Relaxed structures: Ta2Nb

In Ta2Nb, a fraction x of the Nb atoms was replaced by Zr. Every composition used one cell of 12 atoms with 4 of these sites, and the atoms and the lattice relaxed.

Ta2Nb (C2/m), relaxed in PBEsol:
{"group": "C2/m", "cell": {"a": 4.644, "b": 4.627, "c": 5.44, "beta": 115.25}, "sites": [["Nb", "2a", 0, 0, 0], ["Ta", "4i", 0.1653, 0.5, 0.3306]]}

Ta2Nb (C2/m), relaxed in r2SCAN:
{"group": "C2/m", "cell": {"a": 4.678, "b": 4.679, "c": 5.473, "beta": 115.28}, "sites": [["Nb", "2a", 0, 0, 0], ["Ta", "4i", 0.1652, 0.5, 0.3304]]}

Ta2Nb (C2/m), relaxed in HSE06:
{"group": "C2/m", "cell": {"a": 4.673, "b": 4.681, "c": 5.466, "beta": 115.22}, "sites": [["Nb", "2a", 0, 0, 0], ["Ta", "4i", 0.164, 0.5, 0.3279]]}

Ta8ZrNb3 (C2/m), relaxed in r2SCAN:
{"group": "C2/m", "cell": {"a": 9.413, "b": 9.402, "c": 5.52, "beta": 115.3}, "sites": [["Nb", "2b", 0, 0.5, 0], ["Nb", "4e", 0.25, 0.25, 0], ["Ta", "4i", 0.1613, 0.5, 0.6669], ["Ta", "4i", 0.1699, 0, 0.6587], ["Ta", "8j", 0.0845, 0.2553, 0.337], ["Zr", "2a", 0, 0, 0]]}

Ta8ZrNb3 (C2/m), relaxed in HSE06:
{"group": "C2/m", "cell": {"a": 9.406, "b": 9.435, "c": 5.508, "beta": 115.41}, "sites": [["Nb", "2b", 0, 0.5, 0], ["Nb", "4e", 0.25, 0.25, 0], ["Ta", "4i", 0.1605, 0.5, 0.669], ["Ta", "4i", 0.1708, 0, 0.6583], ["Ta", "8j", 0.084, 0.2566, 0.3345], ["Zr", "2a", 0, 0, 0]]}

Ta4ZrNb (P2/m), relaxed in PBEsol:
{"group": "P2/m", "cell": {"a": 4.682, "b": 4.681, "c": 5.522, "beta": 115.08}, "sites": [["Nb", "1e", 0.5, 0.5, 0], ["Ta", "2m", 0.3277, 0, 0.6554], ["Ta", "2n", 0.1721, 0.5, 0.3444], ["Zr", "1a", 0, 0, 0]]}

Ta4ZrNb (P2/m), relaxed in r2SCAN:
{"group": "P2/m", "cell": {"a": 4.719, "b": 4.717, "c": 5.579, "beta": 114.96}, "sites": [["Nb", "1e", 0.5, 0.5, 0], ["Ta", "2m", 0.3267, 0, 0.6533], ["Ta", "2n", 0.173, 0.5, 0.3457], ["Zr", "1a", 0, 0, 0]]}

Ta8Zr3Nb (C2/m), relaxed in r2SCAN:
{"group": "C2/m", "cell": {"a": 9.506, "b": 9.477, "c": 5.652, "beta": 114.83}, "sites": [["Nb", "2b", 0, 0.5, 0], ["Ta", "4i", 0.1572, 0.5, 0.651], ["Ta", "4i", 0.1655, 0, 0.6392], ["Ta", "8j", 0.089, 0.2556, 0.3552], ["Zr", "2a", 0, 0, 0], ["Zr", "4e", 0.25, 0.25, 0]]}

Ta8Zr3Nb (C2/m), relaxed in HSE06:
{"group": "C2/m", "cell": {"a": 9.524, "b": 9.529, "c": 5.638, "beta": 115.03}, "sites": [["Nb", "2b", 0, 0.5, 0], ["Ta", "4i", 0.1563, 0.5, 0.6522], ["Ta", "4i", 0.1665, 0, 0.6351], ["Ta", "8j", 0.0902, 0.2571, 0.3582], ["Zr", "2a", 0, 0, 0], ["Zr", "4e", 0.25, 0.25, 0]]}

Ta2Zr (C2/m), relaxed in PBEsol:
{"group": "C2/m", "cell": {"a": 4.723, "b": 4.723, "c": 5.666, "beta": 114.61}, "sites": [["Ta", "4i", 0.1801, 0.5, 0.3606], ["Zr", "2a", 0, 0, 0]]}

Ta2Zr (C2/m), relaxed in r2SCAN:
{"group": "C2/m", "cell": {"a": 4.791, "b": 4.781, "c": 5.699, "beta": 114.82}, "sites": [["Ta", "4i", 0.1818, 0.5, 0.3636], ["Zr", "2a", 0, 0, 0]]}

Ta2Zr (C2/m), relaxed in HSE06:
{"group": "C2/m", "cell": {"a": 4.822, "b": 4.834, "c": 5.647, "beta": 115.17}, "sites": [["Ta", "4i", 0.1839, 0.5, 0.3677], ["Zr", "2a", 0, 0, 0]]}
